Relaxed structures: LaRuSn

One point defect at a time was put into LaRuSn: Ru vacancy; La vacancy; Ru interstitial. The perfect cell has 36 atoms. Its lattice was held, and the atoms relaxed.

LaRuSn (C2/m), relaxed in PBEsol:
{"group": "C2/m", "cell": {"a": 11.681, "b": 4.804, "c": 5.128, "beta": 104.31}, "sites": [["La", "4i", 0.1306, 0, 0.3264], ["Ru", "4i", 0.1898, 0, 0.851], ["Sn", "4i", 0.088, 0.5, 0.8157]]}

A neutral Ru vacancy in LaRuSn (C2/m), 36-atom cell, relaxed in r2SCAN:
35
Lattice="-4.6828 -7.3015 -4.9934 -4.6828 7.3015 -4.9934 2.5016 0 -10.0477" pbc="T T T"
La -5.751 0 -18.5
Ru -4.576 -2.467 -14.299
Ru -4.576 2.467 -14.299
Sn -3.49 -4.895 -14.166
Sn -3.49 4.895 -14.166
Sn -3.558 0 -14.088
La -1.046 -2.479 -13.372
La -6.948 0 -13.441
La -1.046 2.479 -13.372
La -4.547 -2.454 -11.623
La -4.547 2.454 -11.623
Sn -2.084 -4.934 -10.906
Sn -2.167 0 -10.946
Sn -2.084 4.934 -10.906
Ru -1.042 -2.441 -10.777
Ru -1.042 2.441 -10.777
Ru -6.957 0 -10.693
Ru -5.862 -2.44 -9.256
Ru 0.06 0 -9.327
Ru -5.862 2.44 -9.256
Sn -4.728 -4.88 -9.12
Sn -4.753 0 -9.058
Sn -4.728 4.88 -9.12
La -2.31 -2.437 -8.375
La -2.31 2.437 -8.375
La 0.086 0 -6.696
La -5.765 -2.493 -6.583
La -5.765 2.493 -6.583
Sn -3.371 -4.879 -5.934
Sn -3.371 4.879 -5.934
Sn -3.41 0 -5.843
Ru -2.264 -2.439 -5.743
Ru -2.264 2.439 -5.743
Ru -1.168 0 -4.279
La -1.138 0 -1.676

A neutral Ru vacancy in LaRuSn (C2/m), 36-atom cell, relaxed in PBEsol:
35
Lattice="-4.6039 -7.2057 -4.9402 -4.6039 7.2057 -4.9402 2.4728 0 -9.953" pbc="T T T"
La -5.624 0 -18.302
Ru -4.507 -2.443 -14.141
Ru -4.507 2.443 -14.141
Sn -3.386 -4.837 -13.978
Sn -3.386 4.837 -13.978
Sn -3.474 0 -13.939
La -1.014 -2.436 -13.26
La -6.808 0 -13.313
La -1.014 2.436 -13.26
La -4.469 -2.422 -11.498
La -4.469 2.422 -11.498
Sn -2.142 0 -10.879
Sn -2.055 -4.887 -10.831
Sn -2.055 4.887 -10.831
Ru -0.997 -2.414 -10.67
Ru -0.997 2.414 -10.67
Ru -6.805 0 -10.591
Ru 0.049 0 -9.238
Ru -5.775 -2.409 -9.15
Ru -5.775 2.409 -9.15
Sn -4.617 -4.819 -8.986
Sn -4.617 4.819 -8.986
Sn -4.634 0 -8.929
La -2.26 -2.407 -8.303
La -2.26 2.407 -8.303
La 0.073 0 -6.616
La -5.68 -2.473 -6.516
La -5.68 2.473 -6.516
Sn -3.333 -4.821 -5.913
Sn -3.333 4.821 -5.913
Sn -3.387 0 -5.839
Ru -2.211 -2.407 -5.684
Ru -2.211 2.407 -5.684
Ru -1.173 0 -4.238
La -1.125 0 -1.645

A neutral La vacancy in LaRuSn (C2/m), 36-atom cell, relaxed in r2SCAN:
35
Lattice="-4.6828 -7.3015 -4.9934 -4.6828 7.3015 -4.9934 2.5016 0 -10.0477" pbc="T T T"
Ru -5.735 0 -15.406
Ru -4.587 -2.447 -14.329
Ru -4.587 2.447 -14.329
Sn -3.483 -4.896 -14.175
Sn -3.483 4.896 -14.175
Sn -3.423 0 -14.079
La -1.045 -2.409 -13.405
La -1.045 2.409 -13.405
La -6.958 0 -13.276
La -4.528 -2.48 -11.664
La -4.528 2.48 -11.664
Sn -2.137 -4.914 -10.93
Sn -2.154 0 -10.929
Sn -2.137 4.914 -10.93
Ru -1.025 -2.461 -10.792
Ru -6.931 0 -10.832
Ru -1.025 2.461 -10.792
Ru -5.814 -2.458 -9.286
Ru 0.006 0 -9.332
Ru -5.814 2.458 -9.286
Sn -4.79 0 -9.195
Sn -4.731 -4.882 -9.135
Sn -4.731 4.882 -9.135
La -2.32 -2.438 -8.377
La -2.32 2.438 -8.377
La -5.912 -2.338 -6.704
La 0.223 0 -6.705
La -5.912 2.338 -6.704
Sn -3.372 0 -5.91
Sn -3.383 -4.887 -5.769
Ru -2.265 -2.442 -5.757
Ru -2.265 2.442 -5.757
Sn -3.383 4.887 -5.769
Ru -1.17 0 -4.305
La -1.065 0 -1.606

A neutral La vacancy in LaRuSn (C2/m), 36-atom cell, relaxed in PBEsol:
35
Lattice="-4.6039 -7.2057 -4.9402 -4.6039 7.2057 -4.9402 2.4728 0 -9.953" pbc="T T T"
Ru -5.605 0 -15.292
Ru -4.518 -2.419 -14.169
Ru -4.518 2.419 -14.169
Sn -3.378 -4.843 -13.987
Sn -3.378 4.843 -13.987
Sn -3.336 0 -13.918
La -1.008 -2.381 -13.288
La -1.008 2.381 -13.288
La -6.821 0 -13.152
La -4.455 -2.449 -11.537
La -4.455 2.449 -11.537
Sn -2.113 -4.854 -10.867
Sn -2.134 0 -10.857
Sn -2.113 4.854 -10.867
Ru -0.976 -2.429 -10.681
Ru -6.784 0 -10.702
Ru -0.976 2.429 -10.681
Ru -5.735 -2.43 -9.195
Ru -0.01 0 -9.23
Ru -5.735 2.43 -9.195
Sn -4.61 -4.822 -8.981
Sn -4.674 0 -9.044
Sn -4.61 4.822 -8.981
La -2.266 -2.406 -8.309
La -2.266 2.406 -8.309
La -5.814 -2.316 -6.621
La 0.189 0 -6.623
La -5.814 2.316 -6.621
Sn -3.352 0 -5.904
Sn -3.353 -4.82 -5.779
Sn -3.353 4.82 -5.779
Ru -2.2 -2.404 -5.692
Ru -2.2 2.404 -5.692
Ru -1.176 0 -4.265
La -1.065 0 -1.582

A neutral Ru interstitial in LaRuSn (C2/m), 36-atom cell, relaxed in r2SCAN:
37
Lattice="-4.6828 -7.3015 -4.9934 -4.6828 7.3015 -4.9934 2.5016 0 -10.0477" pbc="T T T"
La -5.718 0 -18.407
Ru -5.67 0 -15.824
Ru -4.617 -2.462 -14.286
Ru -4.617 2.462 -14.286
Sn -3.481 -4.872 -14.191
Sn -3.481 4.872 -14.191
Sn -3.562 0 -14.136
La -1.04 -2.622 -13.474
La -1.04 2.622 -13.474
La -6.999 0 -13.41
Ru -1.199 0 -12.944
La -4.508 -2.408 -11.659
La -4.508 2.408 -11.659
Sn -2.102 -4.847 -10.918
Sn -2.102 4.847 -10.918
Ru -1 -2.389 -10.767
Ru -1 2.389 -10.767
Ru -6.911 0 -10.749
Sn -2.188 0 -10.529
Ru -5.838 -2.438 -9.271
Ru -5.838 2.438 -9.271
Sn -4.73 -4.88 -9.145
Ru 0.109 0 -9.148
Sn -4.73 4.88 -9.145
Sn -4.789 0 -9.048
La -2.271 -2.491 -8.344
La -2.271 2.491 -8.344
La -5.792 -2.441 -6.651
La 0.116 0 -6.669
La -5.792 2.441 -6.651
Sn -3.337 -4.894 -5.956
Sn -3.337 4.894 -5.956
Ru -2.208 -2.462 -5.869
Ru -2.208 2.462 -5.869
Sn -3.381 0 -5.798
Ru -1.186 0 -4.263
La -1.089 0 -1.616

A neutral Ru interstitial in LaRuSn (C2/m), 36-atom cell, relaxed in PBEsol:
37
Lattice="-4.6039 -7.2057 -4.9402 -4.6039 7.2057 -4.9402 2.4728 0 -9.953" pbc="T T T"
La -5.603 0 -18.235
Ru -5.55 0 -15.666
Ru -4.551 -2.434 -14.143
Ru -4.551 2.434 -14.143
Sn -3.393 -4.814 -14.01
Sn -3.471 0 -13.961
Sn -3.393 4.814 -14.01
La -1 -2.603 -13.356
La -1 2.603 -13.356
La -6.857 0 -13.281
Ru -1.109 0 -12.795
La -4.437 -2.379 -11.531
La -4.437 2.379 -11.531
Sn -2.089 -4.784 -10.855
Sn -2.089 4.784 -10.855
Ru -0.959 -2.345 -10.695
Ru -0.959 2.345 -10.695
Ru -6.768 0 -10.638
Sn -2.206 0 -10.442
Ru -5.75 -2.41 -9.174
Ru -5.75 2.41 -9.174
Ru 0.087 0 -9.082
Sn -4.617 -4.82 -9.004
Sn -4.617 4.82 -9.004
Sn -4.693 0 -8.882
La -2.22 -2.461 -8.283
La -2.22 2.461 -8.283
La -5.704 -2.418 -6.559
La 0.104 0 -6.592
La -5.704 2.418 -6.559
Sn -3.297 -4.824 -5.938
Sn -3.297 4.824 -5.938
Ru -2.147 -2.421 -5.804
Sn -3.362 0 -5.776
Ru -2.147 2.421 -5.804
Ru -1.182 0 -4.229
La -1.032 0 -1.572
